Relaxed structures from a DFT study of interstitial C in SiO2 (P3221)

They can include metastable forms and reference structures, such as a clean host or a free molecule. Learned potentials proposed many of the starting structures, and made any amorphous part.

A periodic cell (CO48Si24), relaxed in HSE06:
73
Lattice="-4.9196 -8.521 0 -9.8392 0 0 0 0 -10.8317" pbc="T T T"
Si -6.084 -2.069 -10.795
O -7 -6.173 -10.325
O -11.962 -6.09 -10.261
O -4.615 -1.814 -10.193
O -9.454 -1.724 -10.195
O -4.541 -6.941 -9.746
O -9.495 -6.744 -9.689
O -2.097 -2.387 -9.725
O -7.054 -2.553 -9.598
Si -6.009 -6.666 -9.152
Si -10.962 -6.514 -9.067
Si -3.545 -2.222 -9.062
Si -8.514 -2.23 -8.985
O -6.576 -7.952 -8.365
O -11.451 -7.883 -8.374
O -3.927 -3.635 -8.383
O -9.125 -3.553 -8.322
O -10.961 -5.355 -7.953
C -6.098 -5.294 -7.893
O -8.415 -1.088 -7.851
O -3.558 -1.111 -7.899
O -7.25 -5.17 -7.528
Si -12.413 -8.455 -7.216
Si -7.56 -8.507 -7.21
Si -10.074 -4.234 -7.214
Si -4.857 -4.105 -7.158
O -8.526 -7.394 -6.565
O -13.357 -7.287 -6.624
O -11.038 -3.096 -6.603
O -5.736 -2.895 -6.584
O -9.295 -4.905 -5.973
O -3.999 -4.796 -5.983
O -1.735 -0.611 -6.03
O -6.601 -0.51 -6.001
Si -13.421 -6.241 -5.394
Si -8.595 -6.248 -5.425
Si -1.223 -2.008 -5.416
Si -6.036 -1.881 -5.375
O -7.123 -5.98 -4.816
O -9.596 -1.799 -4.787
O -11.99 -6.1 -4.694
O -4.661 -1.618 -4.587
O -7.112 -2.53 -4.365
O -4.671 -6.75 -4.325
O -2.215 -2.531 -4.261
O -9.504 -6.796 -4.208
Si -6.124 -6.516 -3.671
Si -8.546 -2.301 -3.672
Si -10.95 -6.571 -3.556
Si -3.628 -2.273 -3.539
O -6.646 -7.906 -3.043
O -9.035 -3.681 -3.005
O -4.177 -3.665 -2.951
O -11.412 -7.975 -2.92
O -6.034 -5.433 -2.479
O -8.428 -1.188 -2.512
O -10.899 -5.428 -2.413
O -3.454 -1.242 -2.321
Si -9.942 -4.277 -1.814
Si -5.097 -4.318 -1.798
Si -7.495 -0.075 -1.825
Si -2.564 -0.01 -1.817
O -13.352 -7.422 -1.256
O -8.487 -7.439 -1.191
O -10.831 -3.102 -1.161
O -6.028 -3.199 -1.112
O -4.161 -4.967 -0.653
O -8.981 -4.902 -0.676
O -1.531 -0.549 -0.696
O -6.641 -0.707 -0.615
Si -13.416 -6.346 -0.066
Si -8.504 -6.304 -0.048
Si -10.897 -1.945 -0.038

A periodic cell (CO48Si24, charge -1, net moment 1 μB), relaxed in HSE06:
73
Lattice="-4.9196 -8.521 0 -9.8392 0 0 0 0 -10.8317" pbc="T T T"
Si -6.089 -2.034 -10.825
O -7.047 -6.145 -10.291
O -12.018 -6.042 -10.202
O -9.563 -1.714 -10.16
O -4.642 -1.851 -10.15
O -4.631 -6.873 -9.718
O -9.549 -6.755 -9.725
O -7.126 -2.479 -9.678
O -2.175 -2.545 -9.717
Si -6.109 -6.664 -9.062
Si -10.986 -6.495 -9.053
Si -3.614 -2.371 -9.015
Si -8.558 -2.204 -8.998
O -6.712 -8.072 -8.504
O -11.473 -7.871 -8.376
O -4.07 -3.784 -8.393
O -9.099 -3.551 -8.327
O -10.94 -5.339 -7.944
O -8.442 -1.066 -7.861
O -3.559 -1.294 -7.821
C -6.199 -5.504 -7.671
Si -12.423 -8.452 -7.211
Si -10.056 -4.214 -7.207
Si -2.676 -0.07 -7.247
O -7.412 -5.484 -7.147
Si -4.997 -4.265 -7.135
O -8.588 -7.544 -6.558
O -13.349 -7.295 -6.59
O -11.032 -3.061 -6.637
O -5.821 -2.975 -6.609
O -1.677 -0.594 -6.077
O -6.597 -0.549 -6.031
O -9.337 -4.838 -5.927
O -4.007 -4.785 -5.943
Si -8.373 -6.153 -5.683
Si -13.383 -6.222 -5.374
Si -1.19 -1.985 -5.44
Si -6.026 -1.925 -5.425
O -11.913 -6.07 -4.762
O -7.006 -6.024 -4.788
O -9.561 -1.785 -4.805
O -4.625 -1.674 -4.684
O -9.355 -6.696 -4.353
O -7.074 -2.511 -4.351
O -2.171 -2.49 -4.261
O -4.557 -6.758 -4.234
Si -10.781 -6.501 -3.687
Si -8.499 -2.217 -3.671
Si -6.042 -6.534 -3.634
Si -3.609 -2.253 -3.584
O -6.545 -7.919 -2.968
O -11.301 -7.857 -2.945
O -8.957 -3.553 -2.917
O -4.139 -3.633 -2.942
O -8.358 -1.034 -2.588
O -10.808 -5.357 -2.526
O -5.987 -5.427 -2.454
O -3.499 -1.175 -2.399
Si -12.321 -8.478 -1.871
Si -7.504 -8.513 -1.818
Si -5.072 -4.287 -1.797
Si -9.917 -4.23 -1.823
O -13.298 -7.373 -1.219
O -8.494 -7.391 -1.226
O -10.868 -3.101 -1.169
O -6.023 -3.163 -1.144
O -9.011 -4.874 -0.652
O -6.556 -0.654 -0.678
O -4.153 -4.919 -0.633
O -1.672 -0.606 -0.636
Si -13.464 -6.311 -0.017
Si -8.527 -6.286 -0.049
Si -1.157 -1.993 -0.003

A periodic cell (CO48Si24, charge -2), relaxed in HSE06:
73
Lattice="-4.9196 -8.521 0 -9.8392 0 0 0 0 -10.8317" pbc="T T T"
Si -3.65 -6.317 -10.784
Si -6.07 -2.018 -10.825
Si -1.173 -1.993 -10.818
O -7.036 -6.192 -10.31
O -12.025 -6.047 -10.171
O -4.643 -1.832 -10.116
O -9.587 -1.682 -10.142
O -9.555 -6.798 -9.774
O -2.193 -2.568 -9.719
O -7.146 -2.439 -9.711
O -4.645 -6.83 -9.637
Si -10.961 -6.51 -9.055
Si -6.151 -6.631 -8.974
Si -3.624 -2.401 -8.982
Si -8.562 -2.181 -8.998
O -6.775 -8.118 -8.59
O -11.445 -7.887 -8.375
O -4.094 -3.817 -8.405
O -9.099 -3.526 -8.34
O -10.863 -5.363 -7.95
O -8.431 -1.053 -7.854
O -3.542 -1.34 -7.777
C -6.263 -5.57 -7.592
Si -2.657 -0.076 -7.268
Si -12.401 -8.447 -7.203
Si -5.087 -4.343 -7.181
Si -9.999 -4.228 -7.193
O -7.577 -5.38 -7.08
O -11.002 -3.055 -6.681
O -8.565 -7.572 -6.551
O -13.303 -7.28 -6.587
O -5.849 -2.991 -6.641
O -1.63 -0.596 -6.109
O -4.002 -4.736 -5.977
O -6.583 -0.561 -6.027
O -9.43 -4.831 -5.829
Si -8.364 -6.127 -5.726
Si -6.019 -1.956 -5.453
Si -1.166 -1.994 -5.478
Si -3.562 -6.171 -5.408
O -11.941 -6.024 -4.759
O -9.547 -1.797 -4.809
O -7.052 -6.01 -4.733
O -4.617 -1.717 -4.709
O -9.384 -6.737 -4.387
O -4.564 -6.727 -4.259
O -7.06 -2.505 -4.344
O -2.152 -2.497 -4.295
Si -10.791 -6.477 -3.715
Si -8.485 -2.21 -3.671
Si -6.041 -6.518 -3.639
Si -3.589 -2.27 -3.614
O -6.497 -7.916 -2.956
O -11.352 -7.802 -2.937
O -4.098 -3.636 -2.927
O -8.928 -3.535 -2.891
O -10.79 -5.328 -2.55
O -8.358 -1.02 -2.591
O -5.965 -5.414 -2.451
O -3.481 -1.165 -2.453
Si -12.335 -8.459 -1.857
Si -7.494 -8.512 -1.843
Si -5.042 -4.289 -1.787
Si -9.898 -4.227 -1.816
O -8.494 -7.39 -1.272
O -13.326 -7.409 -1.139
O -5.983 -3.155 -1.136
O -10.848 -3.105 -1.15
O -9 -4.889 -0.653
O -6.519 -0.646 -0.708
O -4.131 -4.931 -0.628
O -1.699 -0.627 -0.649
Si -8.505 -6.31 -0.065

A periodic cell (CO48Si24, charge +4), relaxed in DD-RSH-CAM:
73
Lattice="-4.9196 -8.521 0 -9.8392 0 0 0 0 -10.8317" pbc="T T T"
Si -8.625 -6.23 -10.801
Si -6.047 -2.095 -10.781
O -4.792 -6.552 -10.153
O -12.036 -6.227 -10.083
O -7.246 -5.856 -10.108
O -4.764 -1.66 -9.962
O -7.266 -2.515 -9.852
Si -1.212 -0.815 -9.874
O -9.588 -6.772 -9.669
O -9.551 -1.253 -9.682
O -2.203 -1.949 -9.412
Si -6.062 -6.332 -9.203
Si -10.966 -6.564 -8.92
Si -8.508 -2.224 -8.905
O -6.458 -7.979 -8.755
Si -3.702 -1.997 -8.84
O -9.171 -3.571 -8.406
O -11.41 -7.908 -8.182
O -4.014 -3.434 -8.248
O -5.776 -5.351 -8.005
O -10.93 -5.382 -7.879
O -3.676 -0.809 -7.755
O -8.034 -1.412 -7.603
Si -7.398 -8.386 -7.325
Si -10.039 -4.229 -7.228
Si -4.951 -4.195 -7.215
Si -7.495 -0.019 -7.143
O -7.905 -6.998 -6.811
O -13.561 -7.524 -6.742
O -10.979 -3.131 -6.567
O -5.852 -3.054 -6.497
O -1.49 -0.579 -6.339
O -4.085 -4.954 -6.121
O -9.117 -4.858 -6.076
O -6.583 -0.422 -5.735
Si -3.761 -6.407 -5.577
Si -8.5 -6.214 -5.536
Si -1.177 -1.93 -5.535
Si -6.106 -2.057 -5.294
O -12.115 -6.489 -4.979
O -9.616 -7.161 -4.848
O -9.603 -1.746 -4.828
Si -11.096 -7.638 -4.608
O -4.833 -6.796 -4.48
O -7.334 -5.93 -4.487
O -4.799 -1.627 -4.511
O -2.266 -2.202 -4.409
O -7.235 -2.614 -4.33
Si -8.671 -2.301 -3.69
Si -6.126 -6.498 -3.615
Si -3.58 -2.037 -3.562
O -11.41 -8.241 -3.188
O -9.384 -3.6 -3.001
O -3.988 -3.485 -2.969
O -6.553 -7.821 -2.863
O -5.731 -5.41 -2.474
O -8.48 -1.273 -2.5
O -3.37 -1.089 -2.304
O -11.366 -5.39 -2.163
Si -7.396 -0.237 -1.976
Si -4.915 -4.205 -1.939
Si -10.061 -4.3 -1.808
Si -7.453 -8.396 -1.695
C -12.098 -4.636 -1.472
O -13.133 -7.564 -1.271
O -8.454 -7.286 -1.135
O -3.456 -4.986 -1.076
O -11.512 -3.588 -1.125
O -6.454 -0.891 -0.894
O -5.641 -3.383 -0.845
O -9.212 -4.886 -0.66
O -1.557 -0.282 -0.477
Si -13.288 -6.538 -0.116

A periodic cell (CO48Si24, charge +3, net moment 1 μB), relaxed in DD-RSH-CAM:
73
Lattice="-4.9196 -8.521 0 -9.8392 0 0 0 0 -10.8317" pbc="T T T"
Si -8.616 -6.288 -10.797
Si -6.025 -2.122 -10.782
O -4.717 -6.506 -10.165
O -11.99 -6.123 -10.092
O -7.22 -5.942 -10.116
O -4.73 -1.661 -9.984
Si -1.188 -0.835 -9.883
O -7.22 -2.487 -9.795
O -9.528 -1.276 -9.707
O -9.571 -6.824 -9.647
O -2.176 -1.953 -9.378
Si -5.997 -6.338 -9.23
Si -10.963 -6.549 -8.942
Si -8.494 -2.215 -8.894
Si -3.687 -1.979 -8.841
O -6.388 -7.995 -8.744
O -9.149 -3.564 -8.393
O -11.481 -7.881 -8.216
O -4.013 -3.395 -8.208
O -5.766 -5.328 -8.035
O -10.877 -5.409 -7.854
O -3.663 -0.764 -7.785
O -8.08 -1.381 -7.584
Si -7.355 -8.393 -7.322
Si -10.003 -4.24 -7.218
Si -4.975 -4.172 -7.21
Si -12.456 -8.501 -7.146
O -7.834 -7.006 -6.778
O -13.609 -7.496 -6.728
O -10.967 -3.174 -6.547
O -5.887 -3.031 -6.5
O -1.506 -0.641 -6.316
O -9.052 -4.852 -6.084
O -4.137 -4.941 -6.1
O -6.616 -0.376 -5.752
Si -3.794 -6.388 -5.55
Si -8.473 -6.216 -5.526
Si -1.224 -1.995 -5.492
Si -6.135 -2.012 -5.304
O -12.138 -6.467 -4.984
O -9.63 -7.138 -4.884
O -9.687 -1.809 -4.73
Si -11.106 -7.604 -4.606
O -4.814 -1.534 -4.574
O -4.845 -6.788 -4.439
O -7.336 -5.942 -4.448
O -2.37 -2.305 -4.433
O -7.261 -2.553 -4.34
Si -6.144 -6.527 -3.561
Si -8.681 -2.31 -3.622
Si -3.677 -2.078 -3.578
O -11.39 -8.226 -3.192
O -4.323 -3.453 -3.065
O -6.595 -7.887 -2.886
O -9.24 -3.625 -2.884
O -8.488 -1.2 -2.505
O -5.776 -5.5 -2.375
O -11.28 -5.361 -2.27
O -3.388 -1.164 -2.305
Si -7.373 -0.209 -1.965
Si -4.929 -4.278 -1.882
C -12.139 -4.447 -1.829
Si -10.061 -4.337 -1.751
Si -7.472 -8.468 -1.699
O -13.051 -7.528 -1.234
O -3.478 -4.95 -1.152
O -11.412 -3.541 -1.177
O -8.472 -7.371 -1.117
O -6.433 -0.943 -0.926
O -5.656 -3.457 -0.767
O -9.163 -4.941 -0.627
O -1.556 -0.317 -0.483
Si -13.222 -6.385 -0.182

A periodic cell (CO48Si24, charge +2), relaxed in DD-RSH-CAM:
73
Lattice="-4.9196 -8.521 0 -9.8392 0 0 0 0 -10.8317" pbc="T T T"
Si -1.145 -1.953 -10.77
O -7.202 -6.427 -10.46
O -4.805 -1.818 -10.09
Si -6.25 -7.59 -9.969
O -4.769 -7.082 -9.985
O -12.222 -6.041 -10.05
O -9.679 -1.617 -9.954
O -9.715 -6.714 -9.81
O -2.318 -2.445 -9.85
O -7.25 -2.546 -9.75
Si -3.692 -2.257 -9.07
Si -11.091 -6.503 -9.027
Si -8.574 -2.212 -8.938
O -6.64 -8.143 -8.547
O -11.491 -7.874 -8.333
O -4.042 -3.66 -8.349
O -9.129 -3.561 -8.318
O -7.145 -5.362 -8.148
O -10.919 -5.385 -7.909
O -3.571 -1.211 -7.879
O -8.297 -1.177 -7.769
C -6.229 -4.989 -7.695
Si -2.589 -0.116 -7.272
Si -12.342 -8.517 -7.156
Si -9.994 -4.307 -7.201
Si -4.697 -4.009 -6.974
O -8.33 -7.453 -6.605
O -13.314 -7.438 -6.499
O -10.923 -3.255 -6.46
O -5.574 -2.909 -6.331
O -8.998 -5.002 -6.164
O -1.625 -0.743 -6.184
O -3.987 -4.983 -6.021
O -6.439 -0.52 -6.009
Si -8.495 -6.339 -5.458
Si -10.983 -2.056 -5.414
Si -13.377 -6.371 -5.328
Si -5.933 -1.793 -5.216
O -7.048 -6.102 -4.817
O -9.562 -1.775 -4.767
O -11.972 -6.108 -4.671
O -4.605 -1.524 -4.387
O -4.629 -6.774 -4.251
O -9.489 -6.738 -4.289
O -2.194 -2.467 -4.288
O -7.071 -2.401 -4.302
Si -10.887 -6.476 -3.567
Si -6.056 -6.473 -3.62
Si -8.501 -2.162 -3.645
Si -3.519 -2.233 -3.451
O -11.29 -7.842 -2.855
O -4.082 -3.592 -2.86
O -8.95 -3.506 -2.927
O -6.562 -7.778 -2.822
O -5.991 -5.299 -2.558
O -8.391 -0.984 -2.581
O -10.817 -5.257 -2.522
O -3.175 -1.294 -2.195
Si -12.35 -8.471 -1.85
Si -7.533 -8.421 -1.767
Si -5.085 -4.238 -1.795
Si -9.905 -4.142 -1.84
O -8.692 -7.465 -1.277
O -13.25 -7.284 -1.298
O -6.019 -3.123 -1.151
O -10.741 -2.924 -1.157
O -9.047 -4.88 -0.706
O -4.269 -4.946 -0.617
O -6.677 -0.664 -0.641
O -1.631 -0.31 -0.358
Si -8.724 -6.323 -0.143
Si -3.684 -6.319 -0.075
Si -6.196 -2.036 -0.006

A periodic cell (CO48Si24, charge +1, net moment 1 μB), relaxed in DD-RSH-CAM:
73
Lattice="-4.9196 -8.521 0 -9.8392 0 0 0 0 -10.8317" pbc="T T T"
Si -6.12 -2.109 -10.8
O -7.061 -6.189 -10.269
O -11.993 -6.077 -10.224
O -4.698 -1.84 -10.134
O -9.531 -1.725 -10.144
O -2.168 -2.388 -9.804
O -4.561 -6.85 -9.749
O -9.536 -6.7 -9.704
O -7.131 -2.576 -9.65
Si -6.027 -6.743 -9.231
Si -10.977 -6.474 -9.059
Si -3.56 -2.187 -9.091
Si -8.542 -2.211 -8.993
O -6.503 -7.897 -8.289
O -11.446 -7.81 -8.338
O -3.915 -3.568 -8.343
O -9.124 -3.495 -8.264
O -10.94 -5.303 -7.984
O -3.495 -1.059 -7.966
C -6.072 -5.235 -7.929
O -8.36 -1.059 -7.91
O -7.161 -5.037 -7.618
Si -12.375 -8.469 -7.228
Si -10.064 -4.229 -7.207
Si -2.6 -0.001 -7.196
Si -4.744 -4.046 -7.105
O -13.326 -7.373 -6.565
O -8.422 -7.374 -6.576
O -11.02 -3.156 -6.526
O -5.696 -2.964 -6.501
O -9.22 -4.952 -6.062
O -4.006 -4.925 -6.053
O -1.731 -0.677 -6.058
O -6.551 -0.574 -6.072
Si -13.441 -6.328 -5.372
Si -8.61 -6.276 -5.421
Si -1.241 -2.041 -5.389
Si -6.047 -1.894 -5.354
O -7.18 -5.987 -4.774
O -9.653 -1.814 -4.732
O -12.066 -6.126 -4.627
O -4.71 -1.635 -4.549
O -4.747 -6.756 -4.365
O -7.172 -2.499 -4.413
O -9.586 -6.804 -4.286
O -2.283 -2.514 -4.287
Si -6.153 -6.497 -3.66
Si -8.561 -2.271 -3.666
Si -10.972 -6.554 -3.549
Si -3.651 -2.248 -3.527
O -6.669 -7.851 -3.002
O -9.003 -3.63 -2.97
O -11.406 -7.918 -2.858
O -4.181 -3.618 -2.921
O -8.396 -1.14 -2.557
O -10.842 -5.392 -2.463
O -5.997 -5.407 -2.511
O -3.439 -1.21 -2.35
Si -9.905 -4.272 -1.826
Si -5.075 -4.32 -1.806
Si -7.475 -0.081 -1.816
Si -2.554 -0.013 -1.811
O -13.321 -7.474 -1.179
O -8.46 -7.484 -1.131
O -5.995 -3.256 -1.063
O -10.779 -3.13 -1.137
O -8.966 -4.95 -0.722
O -4.139 -5.011 -0.71
O -6.637 -0.776 -0.654
O -1.526 -0.59 -0.728
Si -13.395 -6.341 -0.078
Si -8.545 -6.324 -0.056
Si -10.916 -1.969 -0.055

A periodic cell (CO48Si24), relaxed in DD-RSH-CAM:
73
Lattice="-4.9196 -8.521 0 -9.8392 0 0 0 0 -10.8317" pbc="T T T"
Si -6.104 -2.103 -10.794
O -7.053 -6.204 -10.282
O -12.018 -6.098 -10.212
O -4.683 -1.842 -10.132
O -9.524 -1.724 -10.144
O -4.593 -6.915 -9.78
O -2.167 -2.372 -9.786
O -9.555 -6.731 -9.741
O -7.127 -2.54 -9.65
Si -6.028 -6.657 -9.151
Si -10.976 -6.483 -9.068
Si -3.565 -2.203 -9.06
Si -8.536 -2.197 -8.984
O -6.541 -7.926 -8.34
O -11.435 -7.812 -8.324
O -3.905 -3.577 -8.33
O -9.123 -3.478 -8.266
O -10.913 -5.303 -8.007
C -6.072 -5.269 -7.91
O -3.521 -1.067 -7.945
O -8.366 -1.04 -7.902
O -7.21 -5.102 -7.562
Si -12.38 -8.452 -7.215
Si -7.521 -8.513 -7.221
Si -10.044 -4.233 -7.213
Si -4.823 -4.107 -7.143
O -8.442 -7.406 -6.551
O -13.317 -7.335 -6.569
O -11.007 -3.156 -6.542
O -5.684 -2.938 -6.517
O -1.723 -0.675 -6.08
O -9.267 -4.957 -6.028
O -3.977 -4.863 -6.029
O -6.577 -0.565 -6.049
Si -13.435 -6.272 -5.385
Si -8.597 -6.272 -5.436
Si -1.25 -2.04 -5.413
Si -6.057 -1.908 -5.373
O -7.178 -5.985 -4.766
O -9.673 -1.817 -4.724
O -12.052 -6.122 -4.631
O -4.746 -1.633 -4.522
O -4.73 -6.73 -4.368
O -7.188 -2.514 -4.43
O -9.562 -6.795 -4.277
O -2.302 -2.511 -4.315
Si -6.139 -6.486 -3.668
Si -8.566 -2.272 -3.674
Si -10.957 -6.548 -3.559
Si -3.658 -2.244 -3.536
O -6.637 -7.844 -3
O -9.01 -3.619 -2.954
O -11.386 -7.914 -2.866
O -4.166 -3.61 -2.897
O -8.377 -1.136 -2.573
O -10.841 -5.387 -2.466
O -5.994 -5.391 -2.52
O -3.424 -1.197 -2.372
Si -9.904 -4.277 -1.811
Si -5.068 -4.323 -1.794
Si -7.456 -0.077 -1.828
Si -2.538 -0.008 -1.82
O -13.304 -7.475 -1.198
O -8.452 -7.483 -1.15
O -5.987 -3.256 -1.055
O -10.78 -3.146 -1.109
O -8.96 -4.962 -0.723
O -4.141 -5.031 -0.707
O -6.615 -0.776 -0.672
O -1.517 -0.61 -0.75
Si -13.425 -6.374 -0.062
Si -8.52 -6.335 -0.05
Si -10.917 -1.968 -0.038

A periodic cell (CO48Si24, charge -1, net moment 1 μB), relaxed in DD-RSH-CAM:
73
Lattice="-4.9196 -8.521 0 -9.8392 0 0 0 0 -10.8317" pbc="T T T"
Si -1.185 -2.028 -10.824
O -7.111 -6.146 -10.232
O -12.087 -6.046 -10.143
O -4.721 -1.851 -10.091
O -9.648 -1.748 -10.084
O -4.697 -6.848 -9.755
O -9.614 -6.735 -9.795
O -7.2 -2.466 -9.751
O -2.261 -2.525 -9.765
Si -6.138 -6.656 -9.059
Si -10.996 -6.457 -9.06
Si -3.653 -2.354 -9.014
Si -8.569 -2.182 -8.995
O -6.716 -8.048 -8.487
O -4.09 -3.743 -8.368
O -11.447 -7.793 -8.326
O -9.04 -3.493 -8.246
O -10.876 -5.275 -8.014
O -8.384 -1.013 -7.929
O -3.542 -1.279 -7.846
C -6.188 -5.51 -7.662
Si -2.662 -0.084 -7.255
Si -12.385 -8.446 -7.22
Si -10.015 -4.208 -7.203
O -7.377 -5.523 -7.082
Si -4.976 -4.277 -7.13
O -10.986 -3.097 -6.596
O -8.543 -7.574 -6.546
O -13.307 -7.339 -6.546
O -5.775 -3.027 -6.541
O -6.571 -0.606 -6.094
O -1.666 -0.646 -6.13
O -9.323 -4.9 -5.971
O -3.979 -4.843 -5.996
Si -8.364 -6.191 -5.686
Si -13.381 -6.248 -5.377
Si -1.213 -2.004 -5.445
Si -6.05 -1.948 -5.422
O -11.949 -6.098 -4.723
O -7.062 -6.06 -4.729
O -9.636 -1.789 -4.747
O -4.712 -1.687 -4.613
O -9.403 -6.723 -4.416
O -7.158 -2.489 -4.416
O -4.595 -6.731 -4.277
O -2.252 -2.472 -4.329
Si -10.778 -6.484 -3.699
Si -8.523 -2.17 -3.673
Si -6.043 -6.512 -3.632
Si -3.631 -2.223 -3.583
O -6.499 -7.861 -2.906
O -11.277 -7.781 -2.881
O -4.114 -3.572 -2.886
O -8.943 -3.454 -2.849
O -8.311 -0.96 -2.662
O -10.732 -5.3 -2.605
O -5.942 -5.374 -2.513
O -3.446 -1.124 -2.455
Si -12.292 -8.466 -1.872
Si -7.46 -8.513 -1.817
Si -5.039 -4.286 -1.8
Si -9.884 -4.219 -1.826
O -13.256 -7.419 -1.153
O -8.435 -7.429 -1.182
O -10.839 -3.162 -1.103
O -5.973 -3.208 -1.094
O -4.14 -4.982 -0.686
O -8.986 -4.925 -0.713
O -6.544 -0.716 -0.742
O -1.646 -0.67 -0.683
Si -8.54 -6.304 -0.058
Si -13.484 -6.334 -0.008
Si -6.11 -2.057 -0.003

A periodic cell (CO48Si24, charge -2), relaxed in DD-RSH-CAM:
73
Lattice="-4.9196 -8.521 0 -9.8392 0 0 0 0 -10.8317" pbc="T T T"
Si -3.661 -6.342 -10.788
Si -1.203 -2.032 -10.809
O -7.097 -6.182 -10.25
O -12.086 -6.053 -10.119
O -4.726 -1.847 -10.061
O -9.671 -1.723 -10.066
O -9.618 -6.765 -9.832
O -2.281 -2.55 -9.765
O -7.225 -2.428 -9.783
O -4.703 -6.815 -9.69
Si -10.975 -6.469 -9.061
Si -6.164 -6.627 -8.978
Si -3.667 -2.387 -8.979
Si -8.577 -2.163 -8.992
O -6.772 -8.093 -8.567
O -4.112 -3.782 -8.379
O -11.417 -7.809 -8.326
O -9.044 -3.474 -8.253
O -10.82 -5.291 -8.021
O -8.375 -0.999 -7.924
O -3.535 -1.32 -7.807
C -6.23 -5.584 -7.585
Si -2.646 -0.09 -7.274
Si -12.363 -8.442 -7.212
Si -5.06 -4.353 -7.166
Si -9.985 -4.213 -7.191
O -7.526 -5.423 -7.047
O -10.977 -3.079 -6.639
O -5.805 -3.047 -6.566
O -8.51 -7.591 -6.537
O -13.259 -7.324 -6.544
O -1.628 -0.639 -6.151
O -6.562 -0.621 -6.09
O -3.963 -4.797 -6.022
O -9.415 -4.875 -5.885
Si -8.348 -6.144 -5.745
Si -1.197 -2.005 -5.474
Si -13.396 -6.204 -5.405
Si -6.044 -1.98 -5.445
O -9.625 -1.8 -4.751
O -11.976 -6.059 -4.709
O -7.101 -6.041 -4.693
O -4.703 -1.73 -4.635
O -9.419 -6.753 -4.441
O -7.141 -2.481 -4.4
O -2.232 -2.476 -4.352
O -4.609 -6.713 -4.308
Si -10.779 -6.462 -3.727
Si -8.511 -2.163 -3.672
Si -6.046 -6.497 -3.645
Si -3.613 -2.236 -3.608
O -6.47 -7.853 -2.9
O -11.31 -7.735 -2.875
O -4.077 -3.571 -2.869
O -8.921 -3.433 -2.822
O -8.31 -0.945 -2.662
O -10.714 -5.28 -2.622
O -5.919 -5.366 -2.515
O -3.433 -1.112 -2.505
Si -12.294 -8.452 -1.862
Si -7.454 -8.511 -1.838
Si -5.013 -4.291 -1.792
Si -9.867 -4.218 -1.819
O -8.437 -7.43 -1.214
O -13.268 -7.454 -1.086
O -10.821 -3.166 -1.083
O -5.942 -3.208 -1.086
O -6.506 -0.717 -0.771
O -4.118 -4.999 -0.686
O -8.974 -4.936 -0.712
O -1.671 -0.693 -0.697
Si -8.518 -6.321 -0.065
Si -6.096 -2.05 -0.001

A periodic cell (CO48Si24, charge +2), relaxed in r2SCAN:
73
Lattice="-4.9196 -8.521 0 -9.8392 0 0 0 0 -10.8317" pbc="T T T"
Si -10.946 -1.944 -10.792
O -7.131 -6.352 -10.481
O -4.714 -1.773 -10.166
O -12.137 -6.011 -10.105
Si -6.209 -7.565 -9.965
O -9.585 -1.605 -10.026
O -4.705 -7.062 -9.924
O -2.227 -2.459 -9.787
O -9.628 -6.732 -9.732
O -7.151 -2.573 -9.678
Si -3.658 -2.268 -9.076
Si -11.069 -6.541 -9.016
Si -8.549 -2.256 -8.939
O -6.66 -8.154 -8.549
O -11.521 -7.955 -8.393
O -4.057 -3.711 -8.409
O -9.161 -3.636 -8.386
O -7.212 -5.444 -8.079
O -10.97 -5.451 -7.83
O -3.604 -1.256 -7.819
C -6.252 -5.016 -7.683
O -8.348 -1.242 -7.706
Si -2.627 -0.098 -7.258
Si -10.038 -4.306 -7.195
Si -7.467 -0.006 -7.159
Si -4.743 -4.005 -7.011
O -13.369 -7.391 -6.563
O -8.411 -7.41 -6.641
O -10.979 -3.184 -6.529
O -5.638 -2.859 -6.415
O -9.031 -4.927 -6.087
O -1.645 -0.652 -6.114
O -4.015 -4.917 -5.973
O -6.474 -0.452 -5.959
Si -8.491 -6.308 -5.447
Si -10.962 -2.014 -5.414
Si -13.359 -6.341 -5.345
Si -5.923 -1.765 -5.223
O -6.984 -6.086 -4.884
O -9.487 -1.759 -4.828
O -11.9 -6.093 -4.745
O -4.531 -1.505 -4.456
O -9.42 -6.767 -4.218
O -4.559 -6.789 -4.201
O -2.106 -2.485 -4.219
O -7.005 -2.422 -4.239
Si -10.88 -6.523 -3.567
Si -6.038 -6.503 -3.635
Si -8.486 -2.202 -3.642
Si -3.504 -2.271 -3.46
O -8.971 -3.598 -2.996
O -11.339 -7.926 -2.917
O -6.589 -7.856 -2.902
O -4.105 -3.661 -2.926
O -6.046 -5.351 -2.511
O -10.864 -5.332 -2.458
O -8.461 -1.055 -2.505
O -3.251 -1.339 -2.145
Si -12.41 -8.475 -1.841
Si -7.565 -8.443 -1.789
Si -9.936 -4.163 -1.849
Si -5.126 -4.23 -1.801
O -13.308 -7.228 -1.355
O -8.702 -7.427 -1.288
O -6.064 -3.055 -1.215
O -10.786 -2.907 -1.22
O -4.294 -4.869 -0.563
O -9.061 -4.813 -0.643
O -6.713 -0.589 -0.57
O -1.608 -0.279 -0.364
Si -8.689 -6.281 -0.115
Si -3.662 -6.27 -0.077
Si -6.171 -1.994 -0.003
